Relaxed structures: Ru6Ge2Si

Biaxial strain was applied to Ru6Ge2Si in the (0001) plane. Positive strain is tensile. The atoms and the rest of the lattice relaxed, so that the only stress is the imposed one.

Ru6Ge2Si (P-6), -1% biaxial strain in the (0001) plane, relaxed in PBEsol (VASP):
{"group": "P-6", "cell": {"a": 6.076, "c": 3.853}, "sites": [["Ge", "1c", "1/3", "2/3", 0], ["Ge", "1f", "2/3", "1/3", 0.5], ["Ru", "3j", 0.4104, 0.079, 0], ["Ru", "3k", 0.0671, 0.7562, 0.5], ["Si", "1a", 0, 0, 0]]}

Ru6Ge2Si (P-6), -0.5% biaxial strain in the (0001) plane, relaxed in PBEsol (VASP):
{"group": "P-6", "cell": {"a": 6.106, "c": 3.836}, "sites": [["Ge", "1c", "1/3", "2/3", 0], ["Ge", "1f", "2/3", "1/3", 0.5], ["Ru", "3j", 0.4103, 0.0783, 0], ["Ru", "3k", 0.0659, 0.7565, 0.5], ["Si", "1a", 0, 0, 0]]}

Ru6Ge2Si (P-6), +0.5% biaxial strain in the (0001) plane, relaxed in PBEsol (VASP):
{"group": "P-6", "cell": {"a": 6.168, "c": 3.801}, "sites": [["Ge", "1c", "1/3", "2/3", 0], ["Ge", "1f", "2/3", "1/3", 0.5], ["Ru", "3j", 0.4101, 0.0769, 0], ["Ru", "3k", 0.0631, 0.7575, 0.5], ["Si", "1a", 0, 0, 0]]}

Ru6Ge2Si (P-6), +1% biaxial strain in the (0001) plane, relaxed in PBEsol (VASP) (doubtful):
{"group": "P-6", "cell": {"a": 6.198, "c": 3.783}, "sites": [["Ge", "1c", "1/3", "2/3", 0], ["Ge", "1f", "2/3", "1/3", 0.5], ["Ru", "3j", 0.4101, 0.0763, 0], ["Ru", "3k", 0.0616, 0.7583, 0.5], ["Si", "1a", 0, 0, 0]]}

Ru6Ge2Si (P-6), +1% biaxial strain in the (0001) plane, other dimensions held, relaxed in PBEsol (VASP) (doubtful):
{"group": "P-6", "cell": {"a": 6.198, "c": 3.818}, "sites": [["Ge", "1c", "1/3", "2/3", 0], ["Ge", "1f", "2/3", "1/3", 0.5], ["Ru", "3j", 0.4102, 0.0766, 0], ["Ru", "3k", 0.0615, 0.7586, 0.5], ["Si", "1a", 0, 0, 0]]}
